Relaxed structures: BaZnO2

Hydrostatic pressure was applied to BaZnO2. The atoms and the lattice relaxed at each pressure.

BaZnO2 (Cmcm), relaxed in PBEsol+D3 (SIESTA):
{"group": "Cmcm", "cell": {"a": 3.447, "b": 11.904, "c": 5.863}, "sites": [["Ba", "4c", 0, 0.3738, 0.75], ["O", "4a", 0, 0, 0], ["O", "4c", 0, 0.3054, 0.25], ["Zn", "4c", 0, 0.1094, 0.75]]}

BaZnO2 (Cmcm), at 5 GPa, relaxed in r2SCAN (VASP) (doubtful: two programs disagree under PBEsol):
{"group": "Cmcm", "cell": {"a": 3.432, "b": 11.847, "c": 5.842}, "sites": [["Ba", "4c", 0, 0.373, 0.75], ["O", "4a", 0, 0, 0], ["O", "4c", 0, 0.3065, 0.25], ["Zn", "4c", 0, 0.1091, 0.75]]}

BaZnO2 (Cmcm), at 5 GPa, relaxed in PBEsol (VASP) (doubtful: two programs disagree under PBEsol):
{"group": "Cmcm", "cell": {"a": 3.406, "b": 11.755, "c": 5.798}, "sites": [["Ba", "4c", 0, 0.3738, 0.75], ["O", "4a", 0, 0, 0], ["O", "4c", 0, 0.3039, 0.25], ["Zn", "4c", 0, 0.1107, 0.75]]}

BaZnO2 (Cmcm), at 5 GPa, relaxed in PBEsol+D3 (SIESTA):
{"group": "Cmcm", "cell": {"a": 3.404, "b": 11.772, "c": 5.754}, "sites": [["Ba", "4c", 0, 0.3738, 0.75], ["O", "4a", 0, 0, 0], ["O", "4c", 0, 0.3038, 0.25], ["Zn", "4c", 0, 0.1106, 0.75]]}

BaZnO2 (Cmcm), at 10 GPa, relaxed in r2SCAN (VASP) (doubtful: two programs disagree under PBEsol):
{"group": "Cmcm", "cell": {"a": 3.394, "b": 11.729, "c": 5.743}, "sites": [["Ba", "4c", 0, 0.3732, 0.75], ["O", "4a", 0, 0, 0], ["O", "4c", 0, 0.3051, 0.25], ["Zn", "4c", 0, 0.1105, 0.75]]}

BaZnO2 (Cmcm), at 10 GPa, relaxed in PBEsol (VASP) (doubtful: two programs disagree under PBEsol):
{"group": "Cmcm", "cell": {"a": 3.369, "b": 11.643, "c": 5.698}, "sites": [["Ba", "4c", 0, 0.3739, 0.75], ["O", "4a", 0, 0, 0], ["O", "4c", 0, 0.3026, 0.25], ["Zn", "4c", 0, 0.1119, 0.75]]}

BaZnO2 (Cmcm), at 10 GPa, relaxed in PBEsol+D3 (SIESTA):
{"group": "Cmcm", "cell": {"a": 3.37, "b": 11.661, "c": 5.66}, "sites": [["Ba", "4c", 0, 0.3738, 0.75], ["O", "4a", 0, 0, 0], ["O", "4c", 0, 0.3026, 0.25], ["Zn", "4c", 0, 0.1118, 0.75]]}

BaZnO2 (Cmcm), at 15 GPa, relaxed in r2SCAN (VASP) (doubtful: two programs disagree under PBEsol):
{"group": "Cmcm", "cell": {"a": 3.362, "b": 11.635, "c": 5.658}, "sites": [["Ba", "4c", 0, 0.3732, 0.75], ["O", "4a", 0, 0, 0], ["O", "4c", 0, 0.304, 0.25], ["Zn", "4c", 0, 0.1115, 0.75]]}

BaZnO2 (Cmcm), at 15 GPa, relaxed in PBEsol (VASP) (doubtful: two programs disagree under PBEsol):
{"group": "Cmcm", "cell": {"a": 3.338, "b": 11.551, "c": 5.611}, "sites": [["Ba", "4c", 0, 0.3739, 0.75], ["O", "4a", 0, 0, 0], ["O", "4c", 0, 0.3015, 0.25], ["Zn", "4c", 0, 0.113, 0.75]]}

BaZnO2 (Cmcm), at 15 GPa, relaxed in PBEsol+D3 (SIESTA):
{"group": "Cmcm", "cell": {"a": 3.339, "b": 11.574, "c": 5.575}, "sites": [["Ba", "4c", 0, 0.374, 0.75], ["O", "4a", 0, 0, 0], ["O", "4c", 0, 0.3015, 0.25], ["Zn", "4c", 0, 0.113, 0.75]]}
